ZrPd7As2 (I4/mmm)

The starting structure is a calculated one from the Alexandria database (agm005871484).

How was it computed?
Our DFT code relaxed the cell in r2SCAN, with our DFT code's soft PAW datasets, plane waves to 500 eV, Gaussian smearing of 0.1 eV. That geometry also served for the hybrid HSE06 (our DFT code). A copy was also relaxed with PBEsol (our DFT code) and the machine-learned potential PET-OMat-S.

Computing times, on virtual CPUs of a shared AMD EPYC server
Method | k-points | One run
r2SCAN (our DFT code) | 7×7×7 | 52 s on 1 CPU
r2SCAN (VASP) | 7×7×7 | not given
PBEsol (our DFT code) | 7×7×7 | 36 s on 1 CPU
r2SCAN+D3(BJ)-ATM (our DFT code) | 7×7×7 | 44 s on 1 CPU
HSE06 (our DFT code) | 7×7×7 | 48 s on 12 CPUs
PET-OMat-S | n/a | under 1 s on 1 CPU
One run is the wall time to compute the 10-atom cell from scratch, at fixed geometry with those k-points, plus any analysis of its bands, orbitals and charges, which differs between methods.

HSE06 tends to make a metal's bands too wide and its moments too large, so a GGA is often nearer to measurement. The density of states is a broadened average over interpolated bands, and can be 20% or more from the value at the Fermi level itself.

What does the calculation predict?
Formation energy (eV/atom): r2SCAN gives −0.575, PBEsol gives −0.562, PET-OMat-S gives −0.550
Volume per atom (Å³): r2SCAN gives 16.50, PBEsol gives 16.12, PET-OMat-S gives 16.91
Bulk modulus (GPa): PBEsol gives 171, PET-OMat-S gives 138
Density of states at E_F (states/eV per atom): r2SCAN gives 0.41, HSE06 gives 0.32, PBEsol gives 0.44
Shear modulus (GPa): PBEsol gives 46, PET-OMat-S gives 38
Debye temperature from elasticity (K): PBEsol gives 282, PET-OMat-S gives 259

It has no band gap in r2SCAN. It has none in HSE06 either.

What is known of its stability?
At 0 K, PBEsol finds no imaginary vibration at the zone centre.

Where are the atoms?
data_ZrPd7As2
_symmetry_space_group_name_H-M 'I4/mmm'
_symmetry_Int_Tables_number 139
_cell_length_a 4.074
_cell_length_b 4.074
_cell_length_c 19.877
_cell_angle_alpha 90
_cell_angle_beta 90
_cell_angle_gamma 90
loop_
_atom_site_label
_atom_site_fract_x
_atom_site_fract_y
_atom_site_fract_z
As1 0 0 0.3252
Zr1 0 0 0
Pd1 0 0 0.5
Pd2 0 0.5 0.25
Pd3 0 0.5 0.0988